Relaxed structures: Sc3Co2Zn3

One point defect at a time was put into Sc3Co2Zn3: Zn-on-Sc antisite; Zn vacancy; Zn interstitial. The perfect cell has 24 atoms. Its lattice was held, and the atoms relaxed.

Sc3Co2Zn3 (P-62m), relaxed in r2SCAN:
{"group": "P-62m", "cell": {"a": 6.681, "c": 3.354}, "sites": [["Co", "2c", "1/3", "2/3", 0], ["Sc", "3g", 0, 0.4172, 0.5], ["Zn", "3f", 0, 0.7677, 0]]}

Sc3Co2Zn3 (P-62m), relaxed in PBEsol:
{"group": "P-62m", "cell": {"a": 6.627, "c": 3.329}, "sites": [["Co", "2c", "1/3", "2/3", 0], ["Sc", "3g", 0, 0.4174, 0.5], ["Zn", "3f", 0, 0.7677, 0]]}

Sc3Co2Zn3 (P-62m), relaxed in r2SCAN+rVV10:
{"group": "P-62m", "cell": {"a": 6.658, "c": 3.339}, "sites": [["Co", "2c", "1/3", "2/3", 0], ["Sc", "3g", 0, 0.4168, 0.5], ["Zn", "3f", 0, 0.7681, 0]]}

A neutral Zn-on-Sc antisite in Sc3Co2Zn3 (P-62m), 24-atom cell, relaxed in r2SCAN:
24
Lattice="6.6805 0 -3.3535 -3.3403 -5.7855 -3.3535 -3.3403 5.7855 -3.3535" pbc="T T T"
Zn -0.77 -1.32 -8.319
Zn 1.529 0.007 -8.319
Zn -0.801 1.387 -8.214
Sc -2.871 -0.083 -6.694
Sc 1.507 2.445 -6.694
Sc 1.381 -2.391 -6.579
Zn -0.777 1.345 -5.088
Co -3.276 1.96 -5.145
Co -0.06 3.817 -5.145
Co -0.002 -3.88 -4.98
Co -3.475 -2.004 -4.981
Co 3.361 -1.939 -4.98
Co 3.473 2.008 -4.981
Zn -0.8 -1.376 -4.906
Zn 1.592 0.005 -4.906
Sc -1.993 -3.457 -3.35
Zn 1.388 -2.404 -3.415
Sc -2.847 0.021 -3.365
Sc 3.991 -0.003 -3.35
Sc 1.406 2.476 -3.365
Sc -1.984 3.436 -3.416
Zn -0.763 -1.359 -1.865
Zn 1.559 -0.019 -1.865
Zn -0.767 1.329 -1.772

A neutral Zn-on-Sc antisite in Sc3Co2Zn3 (P-62m), 24-atom cell, relaxed in PBEsol:
24
Lattice="6.6267 0 -3.3286 -3.3133 -5.7389 -3.3286 -3.3133 5.7389 -3.3286" pbc="T T T"
Zn -0.758 -1.312 -8.26
Zn 1.516 0 -8.26
Zn -0.796 1.379 -8.152
Sc 1.381 -2.391 -6.553
Sc -2.84 -0.07 -6.647
Sc 1.481 2.424 -6.647
Zn -0.777 1.347 -5.056
Co -3.288 1.929 -5.096
Co -0.027 3.813 -5.096
Co -0.016 -3.852 -4.946
Co -3.4 -1.955 -4.948
Co 3.344 -1.912 -4.946
Zn -0.782 -1.363 -4.872
Zn 1.572 -0.004 -4.872
Co 3.393 1.967 -4.948
Zn 1.384 -2.398 -3.372
Sc -1.958 3.391 -3.385
Sc -1.986 -3.434 -3.327
Sc -2.817 0.028 -3.338
Sc 3.967 0.003 -3.327
Sc 1.385 2.454 -3.338
Zn -0.752 -1.35 -1.848
Zn 1.545 -0.024 -1.848
Zn -0.768 1.33 -1.757

A neutral Zn-on-Sc antisite in Sc3Co2Zn3 (P-62m), 24-atom cell, relaxed in r2SCAN+rVV10:
24
Lattice="6.6577 0 -3.3389 -3.3289 -5.7658 -3.3389 -3.3289 5.7658 -3.3389" pbc="T T T"
Zn -0.764 -1.312 -8.279
Zn 1.518 0.006 -8.279
Zn -0.799 1.383 -8.163
Sc -2.863 -0.086 -6.664
Sc 1.506 2.436 -6.664
Sc 1.374 -2.38 -6.542
Zn -0.771 1.336 -5.07
Co -3.263 1.952 -5.13
Co -0.059 3.802 -5.13
Co -0.004 -3.868 -4.953
Co -3.468 -2.002 -4.958
Co 3.352 -1.93 -4.953
Co 3.468 2.003 -4.958
Zn -0.799 -1.37 -4.878
Zn 1.586 0.007 -4.878
Zn 1.378 -2.386 -3.401
Sc -2.839 0.022 -3.351
Sc 1.401 2.47 -3.351
Sc -1.979 3.428 -3.408
Sc -1.995 -3.455 -3.336
Sc 3.99 0 -3.336
Zn -0.759 -1.355 -1.868
Zn 1.553 -0.02 -1.868
Zn -0.762 1.32 -1.774

A neutral Zn vacancy in Sc3Co2Zn3 (P-62m), 24-atom cell, relaxed in r2SCAN:
23
Lattice="6.6805 0 -3.3535 -3.3403 -5.7855 -3.3535 -3.3403 5.7855 -3.3535" pbc="T T T"
Zn -0.715 -1.443 -8.421
Zn 1.607 -0.103 -8.421
Sc 1.43 -2.477 -6.687
Sc -2.733 0.061 -6.742
Sc 1.313 2.397 -6.742
Co -3.231 -2.017 -5.081
Zn -0.762 -1.304 -5.088
Zn 1.511 0.008 -5.088
Co 3.363 1.79 -5.081
Co -0.242 -3.713 -4.955
Co 3.337 -1.646 -4.955
Zn -0.787 1.363 -4.977
Co -3.428 1.876 -5.032
Co 0.089 3.907 -5.032
Sc -2.769 -0.028 -3.429
Sc 1.408 2.384 -3.429
Sc -1.926 3.336 -3.362
Sc 1.391 -2.409 -3.347
Sc -2.051 -3.371 -3.24
Sc 3.944 0.091 -3.24
Zn -0.758 1.313 -1.775
Zn -0.764 -1.347 -1.594
Zn 1.549 -0.012 -1.594

A neutral Zn vacancy in Sc3Co2Zn3 (P-62m), 24-atom cell, relaxed in PBEsol:
23
Lattice="6.6267 0 -3.3286 -3.3133 -5.7389 -3.3286 -3.3133 5.7389 -3.3286" pbc="T T T"
Zn -0.713 -1.404 -8.355
Zn 1.573 -0.085 -8.355
Sc -2.707 0.05 -6.689
Sc 1.31 2.369 -6.689
Sc 1.414 -2.449 -6.632
Co -3.248 -1.977 -5.037
Zn -0.761 -1.303 -5.007
Zn 1.509 0.008 -5.007
Co 3.336 1.824 -5.037
Co -3.388 1.865 -5.002
Co 0.079 3.867 -5.002
Co -0.203 -3.717 -4.922
Co 3.321 -1.682 -4.922
Zn -0.776 1.345 -4.926
Sc -2.769 -0.022 -3.38
Sc 1.404 2.387 -3.38
Sc 1.392 -2.411 -3.324
Sc -1.92 3.326 -3.347
Sc -2.03 -3.353 -3.245
Sc 3.919 0.081 -3.245
Zn -0.756 1.309 -1.768
Zn -0.758 -1.345 -1.622
Zn 1.544 -0.015 -1.622

A neutral Zn vacancy in Sc3Co2Zn3 (P-62m), 24-atom cell, relaxed in r2SCAN+rVV10:
23
Lattice="6.6577 0 -3.3389 -3.3289 -5.7658 -3.3389 -3.3289 5.7658 -3.3389" pbc="T T T"
Zn -0.711 -1.433 -8.384
Zn 1.596 -0.101 -8.384
Sc 1.426 -2.469 -6.657
Sc -2.715 0.063 -6.714
Sc 1.303 2.383 -6.714
Co -3.218 -2.007 -5.062
Zn -0.757 -1.298 -5.064
Zn 1.502 0.007 -5.064
Co 3.348 1.784 -5.062
Co -3.415 1.872 -5.01
Co 0.087 3.894 -5.01
Co -0.239 -3.701 -4.93
Co 3.324 -1.643 -4.93
Zn -0.783 1.357 -4.95
Sc -2.759 -0.03 -3.415
Sc 1.406 2.374 -3.415
Sc 1.385 -2.4 -3.332
Sc -1.922 3.328 -3.347
Sc -2.053 -3.364 -3.225
Sc 3.94 0.096 -3.225
Zn -0.753 1.305 -1.774
Zn -0.762 -1.342 -1.589
Zn 1.544 -0.011 -1.589

A neutral Zn interstitial in Sc3Co2Zn3 (P-62m), 24-atom cell, relaxed in r2SCAN:
{"group": "R3m", "cell": {"a": 11.571, "c": 10.061}, "sites": [["Co", "18c", 0.0127, 0.3342, 0.1678], ["Sc", "9b", 0.0399, 0.52, 0.3338], ["Sc", "9b", 0.0547, 0.5273, 0.6588], ["Sc", "9b", 0.0727, 0.5364, 0.008], ["Zn", "3a", 0, 0, 0.9803], ["Zn", "9b", 0.1565, 0.0782, 0.5254], ["Zn", "9b", 0.1566, 0.0783, 0.1687], ["Zn", "9b", 0.1705, 0.0852, 0.8096]]}

A neutral Zn interstitial in Sc3Co2Zn3 (P-62m), 24-atom cell, relaxed in PBEsol:
{"group": "R3m", "cell": {"a": 11.478, "c": 9.986}, "sites": [["Co", "18c", 0.006, 0.3337, 0.1674], ["Sc", "9b", 0.0408, 0.5204, 0.3321], ["Sc", "9b", 0.0552, 0.5276, 0.6644], ["Sc", "9b", 0.0663, 0.5331, 0.0046], ["Zn", "3a", 0, 0, 0.9885], ["Zn", "9b", 0.1566, 0.0783, 0.5177], ["Zn", "9b", 0.1598, 0.0799, 0.1745], ["Zn", "9b", 0.1648, 0.0824, 0.8089]]}

A neutral Zn interstitial in Sc3Co2Zn3 (P-62m), 24-atom cell, relaxed in r2SCAN+rVV10:
{"group": "R3m", "cell": {"a": 11.532, "c": 10.017}, "sites": [["Co", "18c", 0.0126, 0.3341, 0.1678], ["Sc", "9b", 0.0392, 0.5196, 0.3337], ["Sc", "9b", 0.0549, 0.5275, 0.6589], ["Sc", "9b", 0.0732, 0.5366, 0.0082], ["Zn", "3a", 0, 0, 0.9803], ["Zn", "9b", 0.156, 0.078, 0.5258], ["Zn", "9b", 0.1562, 0.0781, 0.1694], ["Zn", "9b", 0.1698, 0.0849, 0.8084]]}
